Relaxed structures: CoFe

Biaxial strain was applied to CoFe in the (110) plane. Positive strain is tensile. The atoms and the rest of the lattice relaxed, so that the only stress is the imposed one.

CoFe (Pm-3m), spin-polarized, relaxed in r2SCAN-L (VASP):
{"group": "Pm-3m", "cell": {"a": 2.831}, "sites": [["Co", "1b", 0.5, 0.5, 0.5], ["Fe", "1a", 0, 0, 0]]}

CoFe (Pm-3m), -2.4% biaxial strain in the (110) plane, spin-polarized, relaxed in r2SCAN (our DFT code):
{"group": "Cmmm", "cell": {"a": 3.917, "b": 4.07, "c": 2.77}, "sites": [["Co", "2c", 0, 0.5, 0.5], ["Fe", "2a", 0, 0, 0]]}

CoFe (Pm-3m), -2.4% biaxial strain in the (110) plane, spin-polarized, relaxed in PBEsol (our DFT code):
{"group": "Cmmm", "cell": {"a": 3.868, "b": 4.027, "c": 2.735}, "sites": [["Co", "2c", 0, 0.5, 0.5], ["Fe", "2a", 0, 0, 0]]}

CoFe (Pm-3m), -2.4% biaxial strain in the (110) plane, spin-polarized, relaxed in rev-vdW-DF2 (VASP):
{"group": "Cmmm", "cell": {"a": 3.89, "b": 4.055, "c": 2.751}, "sites": [["Co", "2c", 0, 0.5, 0.5], ["Fe", "2a", 0, 0, 0]]}

CoFe (Pm-3m), -2.4% biaxial strain in the (110) plane, spin-polarized, relaxed in r2SCAN-L (VASP):
{"group": "Cmmm", "cell": {"a": 3.908, "b": 4.066, "c": 2.763}, "sites": [["Co", "2c", 0, 0.5, 0.5], ["Fe", "2a", 0, 0, 0]]}

CoFe (Pm-3m), -2.4% biaxial strain in the (110) plane, spin-polarized, relaxed in r2SCAN+rVV10 (our DFT code):
{"group": "Cmmm", "cell": {"a": 3.904, "b": 4.056, "c": 2.76}, "sites": [["Co", "2c", 0, 0.5, 0.5], ["Fe", "2a", 0, 0, 0]]}

CoFe (Pm-3m), -2.4% biaxial strain in the (110) plane, spin-polarized, relaxed in HISS (our DFT code):
{"group": "Cmmm", "cell": {"a": 3.96, "b": 4.107, "c": 2.8}, "sites": [["Co", "2c", 0, 0.5, 0.5], ["Fe", "2a", 0, 0, 0]]}

CoFe (Pm-3m), -2.4% biaxial strain in the (110) plane, spin-polarized, relaxed in HSE06 (our DFT code):
{"group": "Cmmm", "cell": {"a": 3.959, "b": 4.109, "c": 2.799}, "sites": [["Co", "2c", 0, 0.5, 0.5], ["Fe", "2a", 0, 0, 0]]}

CoFe (Pm-3m), -1.2% biaxial strain in the (110) plane, spin-polarized, relaxed in r2SCAN (our DFT code):
{"group": "Cmmm", "cell": {"a": 3.965, "b": 4.042, "c": 2.804}, "sites": [["Co", "2c", 0, 0.5, 0.5], ["Fe", "2a", 0, 0, 0]]}

CoFe (Pm-3m), -1.2% biaxial strain in the (110) plane, spin-polarized, relaxed in PBEsol (our DFT code):
{"group": "Cmmm", "cell": {"a": 3.915, "b": 3.995, "c": 2.769}, "sites": [["Co", "2c", 0, 0.5, 0.5], ["Fe", "2a", 0, 0, 0]]}

CoFe (Pm-3m), -1.2% biaxial strain in the (110) plane, spin-polarized, relaxed in rev-vdW-DF2 (VASP):
{"group": "Cmmm", "cell": {"a": 3.938, "b": 4.021, "c": 2.785}, "sites": [["Co", "2c", 0, 0.5, 0.5], ["Fe", "2a", 0, 0, 0]]}

CoFe (Pm-3m), -1.2% biaxial strain in the (110) plane, spin-polarized, relaxed in r2SCAN-L (VASP):
{"group": "Cmmm", "cell": {"a": 3.956, "b": 4.034, "c": 2.797}, "sites": [["Co", "2c", 0, 0.5, 0.5], ["Fe", "2a", 0, 0, 0]]}

CoFe (Pm-3m), -1.2% biaxial strain in the (110) plane, spin-polarized, relaxed in r2SCAN+rVV10 (our DFT code):
{"group": "Cmmm", "cell": {"a": 3.952, "b": 4.028, "c": 2.794}, "sites": [["Co", "2c", 0, 0.5, 0.5], ["Fe", "2a", 0, 0, 0]]}

CoFe (Pm-3m), -1.2% biaxial strain in the (110) plane, spin-polarized, relaxed in HISS (our DFT code):
{"group": "Cmmm", "cell": {"a": 4.008, "b": 4.081, "c": 2.834}, "sites": [["Co", "2c", 0, 0.5, 0.5], ["Fe", "2a", 0, 0, 0]]}

CoFe (Pm-3m), -1.2% biaxial strain in the (110) plane, spin-polarized, relaxed in HSE06 (our DFT code):
{"group": "Cmmm", "cell": {"a": 4.007, "b": 4.083, "c": 2.834}, "sites": [["Co", "2c", 0, 0.5, 0.5], ["Fe", "2a", 0, 0, 0]]}

CoFe (Pm-3m), +1.2% biaxial strain in the (110) plane, spin-polarized, relaxed in r2SCAN (our DFT code):
{"group": "Cmmm", "cell": {"a": 3.986, "b": 4.062, "c": 2.872}, "sites": [["Co", "2c", 0, 0.5, 0.5], ["Fe", "2a", 0, 0, 0]]}

CoFe (Pm-3m), +1.2% biaxial strain in the (110) plane, spin-polarized, relaxed in PBEsol (our DFT code):
{"group": "Cmmm", "cell": {"a": 3.93, "b": 4.01, "c": 2.836}, "sites": [["Co", "2c", 0, 0.5, 0.5], ["Fe", "2a", 0, 0, 0]]}

CoFe (Pm-3m), +1.2% biaxial strain in the (110) plane, spin-polarized, relaxed in rev-vdW-DF2 (VASP):
{"group": "Cmmm", "cell": {"a": 3.95, "b": 4.034, "c": 2.852}, "sites": [["Co", "2c", 0, 0.5, 0.5], ["Fe", "2a", 0, 0, 0]]}

CoFe (Pm-3m), +1.2% biaxial strain in the (110) plane, spin-polarized, relaxed in r2SCAN-L (VASP):
{"group": "Cmmm", "cell": {"a": 3.972, "b": 4.052, "c": 2.865}, "sites": [["Co", "2c", 0, 0.5, 0.5], ["Fe", "2a", 0, 0, 0]]}

CoFe (Pm-3m), +1.2% biaxial strain in the (110) plane, spin-polarized, relaxed in r2SCAN+rVV10 (our DFT code):
{"group": "Cmmm", "cell": {"a": 3.972, "b": 4.048, "c": 2.862}, "sites": [["Co", "2c", 0, 0.5, 0.5], ["Fe", "2a", 0, 0, 0]]}

CoFe (Pm-3m), +1.2% biaxial strain in the (110) plane, spin-polarized, relaxed in HISS (our DFT code):
{"group": "Cmmm", "cell": {"a": 4.031, "b": 4.106, "c": 2.903}, "sites": [["Co", "2c", 0, 0.5, 0.5], ["Fe", "2a", 0, 0, 0]]}

CoFe (Pm-3m), +1.2% biaxial strain in the (110) plane, spin-polarized, relaxed in HSE06 (our DFT code):
{"group": "Cmmm", "cell": {"a": 4.027, "b": 4.105, "c": 2.902}, "sites": [["Co", "2c", 0, 0.5, 0.5], ["Fe", "2a", 0, 0, 0]]}

CoFe (Pm-3m), +2.4% biaxial strain in the (110) plane, spin-polarized, relaxed in r2SCAN (our DFT code):
{"group": "Cmmm", "cell": {"a": 3.957, "b": 4.11, "c": 2.906}, "sites": [["Co", "2c", 0, 0.5, 0.5], ["Fe", "2a", 0, 0, 0]]}

CoFe (Pm-3m), +2.4% biaxial strain in the (110) plane, spin-polarized, relaxed in PBEsol (our DFT code):
{"group": "Cmmm", "cell": {"a": 3.895, "b": 4.058, "c": 2.869}, "sites": [["Co", "2c", 0, 0.5, 0.5], ["Fe", "2a", 0, 0, 0]]}

CoFe (Pm-3m), +2.4% biaxial strain in the (110) plane, spin-polarized, relaxed in rev-vdW-DF2 (VASP):
{"group": "Cmmm", "cell": {"a": 3.914, "b": 4.082, "c": 2.886}, "sites": [["Co", "2c", 0, 0.5, 0.5], ["Fe", "2a", 0, 0, 0]]}

CoFe (Pm-3m), +2.4% biaxial strain in the (110) plane, spin-polarized, relaxed in r2SCAN-L (VASP):
{"group": "Cmmm", "cell": {"a": 3.939, "b": 4.1, "c": 2.899}, "sites": [["Co", "2c", 0, 0.5, 0.5], ["Fe", "2a", 0, 0, 0]]}

CoFe (Pm-3m), +2.4% biaxial strain in the (110) plane, spin-polarized, relaxed in r2SCAN+rVV10 (our DFT code):
{"group": "Cmmm", "cell": {"a": 3.944, "b": 4.096, "c": 2.896}, "sites": [["Co", "2c", 0, 0.5, 0.5], ["Fe", "2a", 0, 0, 0]]}

CoFe (Pm-3m), +2.4% biaxial strain in the (110) plane, spin-polarized, relaxed in HISS (our DFT code):
{"group": "Cmmm", "cell": {"a": 4.008, "b": 4.154, "c": 2.938}, "sites": [["Co", "2c", 0, 0.5, 0.5], ["Fe", "2a", 0, 0, 0]]}

CoFe (Pm-3m), +2.4% biaxial strain in the (110) plane, spin-polarized, relaxed in HSE06 (our DFT code):
{"group": "Cmmm", "cell": {"a": 4.002, "b": 4.153, "c": 2.937}, "sites": [["Co", "2c", 0, 0.5, 0.5], ["Fe", "2a", 0, 0, 0]]}

CoFe (Pm-3m), +2.4% biaxial strain in the (110) plane, other dimensions held, spin-polarized, relaxed in r2SCAN (our DFT code):
{"group": "Cmmm", "cell": {"a": 4.013, "b": 4.11, "c": 2.906}, "sites": [["Co", "2c", 0, 0.5, 0.5], ["Fe", "2a", 0, 0, 0]]}

CoFe (Pm-3m), +2.4% biaxial strain in the (110) plane, other dimensions held, spin-polarized, relaxed in PBEsol (our DFT code):
{"group": "Cmmm", "cell": {"a": 3.963, "b": 4.058, "c": 2.869}, "sites": [["Co", "2c", 0, 0.5, 0.5], ["Fe", "2a", 0, 0, 0]]}

CoFe (Pm-3m), +2.4% biaxial strain in the (110) plane, other dimensions held, spin-polarized, relaxed in rev-vdW-DF2 (VASP):
{"group": "Cmmm", "cell": {"a": 3.986, "b": 4.082, "c": 2.886}, "sites": [["Co", "2c", 0, 0.5, 0.5], ["Fe", "2a", 0, 0, 0]]}

CoFe (Pm-3m), +2.4% biaxial strain in the (110) plane, other dimensions held, spin-polarized, relaxed in r2SCAN-L (VASP):
{"group": "Cmmm", "cell": {"a": 4.004, "b": 4.1, "c": 2.899}, "sites": [["Co", "2c", 0, 0.5, 0.5], ["Fe", "2a", 0, 0, 0]]}

CoFe (Pm-3m), +2.4% biaxial strain in the (110) plane, other dimensions held, spin-polarized, relaxed in r2SCAN+rVV10 (our DFT code):
{"group": "Cmmm", "cell": {"a": 4.0, "b": 4.096, "c": 2.896}, "sites": [["Co", "2c", 0, 0.5, 0.5], ["Fe", "2a", 0, 0, 0]]}

CoFe (Pm-3m), +2.4% biaxial strain in the (110) plane, other dimensions held, spin-polarized, relaxed in HISS (our DFT code):
{"group": "Cmmm", "cell": {"a": 4.057, "b": 4.154, "c": 2.938}, "sites": [["Co", "2c", 0, 0.5, 0.5], ["Fe", "2a", 0, 0, 0]]}

CoFe (Pm-3m), +2.4% biaxial strain in the (110) plane, other dimensions held, spin-polarized, relaxed in HSE06 (our DFT code):
{"group": "Cmmm", "cell": {"a": 4.056, "b": 4.153, "c": 2.937}, "sites": [["Co", "2c", 0, 0.5, 0.5], ["Fe", "2a", 0, 0, 0]]}
